Relaxed structures: Sc4PdAu2Ga

In Sc4PdAu2Ga, every Au atom was replaced by Ag or Pt. Each began in the structure of Sc4PdAu2Ga, and the atoms and the lattice relaxed within its symmetry.

Sc4PdAu2Ga (R-3m), relaxed in PBEsol (our DFT code):
{"group": "R-3m", "cell": {"a": 4.707, "c": 23.047}, "sites": [["Au", "6c", 0, 0, 0.2454], ["Ga", "3b", 0, 0, 0.5], ["Pd", "3a", 0, 0, 0], ["Sc", "6c", 0, 0, 0.1222], ["Sc", "6c", 0, 0, 0.3729]]}

Sc4PdAu2Ga (R-3m), relaxed in r2SCAN-L (VASP):
{"group": "R-3m", "cell": {"a": 4.757, "c": 23.296}, "sites": [["Au", "6c", 0, 0, 0.2472], ["Ga", "3b", 0, 0, 0.5], ["Pd", "3a", 0, 0, 0], ["Sc", "6c", 0, 0, 0.1231], ["Sc", "6c", 0, 0, 0.3734]]}

Sc4PdAu2Ga (R-3m), relaxed in HSE06 (our DFT code):
{"group": "R-3m", "cell": {"a": 4.759, "c": 23.289}, "sites": [["Au", "6c", 0, 0, 0.2463], ["Ga", "3b", 0, 0, 0.5], ["Pd", "3a", 0, 0, 0], ["Sc", "6c", 0, 0, 0.1224], ["Sc", "6c", 0, 0, 0.3731]]}

Sc4PdAu2Ga (R-3m), relaxed in HSE12s (our DFT code):
{"group": "R-3m", "cell": {"a": 4.765, "c": 23.321}, "sites": [["Au", "6c", 0, 0, 0.2467], ["Ga", "3b", 0, 0, 0.5], ["Pd", "3a", 0, 0, 0], ["Sc", "6c", 0, 0, 0.1225], ["Sc", "6c", 0, 0, 0.373]]}

Sc4PdAg2Ga (R-3m), relaxed in PBEsol (our DFT code):
{"group": "R-3m", "cell": {"a": 4.72, "c": 23.132}, "sites": [["Ag", "6c", 0, 0, 0.247], ["Ga", "3b", 0, 0, 0.5], ["Pd", "3a", 0, 0, 0], ["Sc", "6c", 0, 0, 0.1227], ["Sc", "6c", 0, 0, 0.3731]]}

Sc4PdAg2Ga (R-3m), relaxed in r2SCAN-L (VASP):
{"group": "R-3m", "cell": {"a": 4.769, "c": 23.401}, "sites": [["Ag", "6c", 0, 0, 0.2484], ["Ga", "3b", 0, 0, 0.5], ["Pd", "3a", 0, 0, 0], ["Sc", "6c", 0, 0, 0.1235], ["Sc", "6c", 0, 0, 0.3736]]}

Sc4PdAg2Ga (R-3m), relaxed in HSE06 (our DFT code):
{"group": "R-3m", "cell": {"a": 4.781, "c": 23.43}, "sites": [["Ag", "6c", 0, 0, 0.2479], ["Ga", "3b", 0, 0, 0.5], ["Pd", "3a", 0, 0, 0], ["Sc", "6c", 0, 0, 0.1228], ["Sc", "6c", 0, 0, 0.3731]]}

Sc4PdPt2Ga (R-3m), relaxed in PBEsol (our DFT code):
{"group": "R-3m", "cell": {"a": 4.633, "c": 22.702}, "sites": [["Ga", "3b", 0, 0, 0.5], ["Pd", "3a", 0, 0, 0], ["Pt", "6c", 0, 0, 0.247], ["Sc", "6c", 0, 0, 0.1228], ["Sc", "6c", 0, 0, 0.3732]]}

Sc4PdPt2Ga (R-3m), relaxed in r2SCAN-L (VASP):
{"group": "R-3m", "cell": {"a": 4.68, "c": 22.958}, "sites": [["Ga", "3b", 0, 0, 0.5], ["Pd", "3a", 0, 0, 0], ["Pt", "6c", 0, 0, 0.2473], ["Sc", "6c", 0, 0, 0.1231], ["Sc", "6c", 0, 0, 0.3736]]}

Sc4PdPt2Ga (R-3m), relaxed in HSE06 (our DFT code):
{"group": "R-3m", "cell": {"a": 4.676, "c": 22.903}, "sites": [["Ga", "3b", 0, 0, 0.5], ["Pd", "3a", 0, 0, 0], ["Pt", "6c", 0, 0, 0.2462], ["Sc", "6c", 0, 0, 0.1226], ["Sc", "6c", 0, 0, 0.3733]]}

Sc4PdPt2Ga (R-3m), relaxed in HSE12s (our DFT code):
{"group": "R-3m", "cell": {"a": 4.678, "c": 22.925}, "sites": [["Ga", "3b", 0, 0, 0.5], ["Pd", "3a", 0, 0, 0], ["Pt", "6c", 0, 0, 0.2461], ["Sc", "6c", 0, 0, 0.1225], ["Sc", "6c", 0, 0, 0.3732]]}
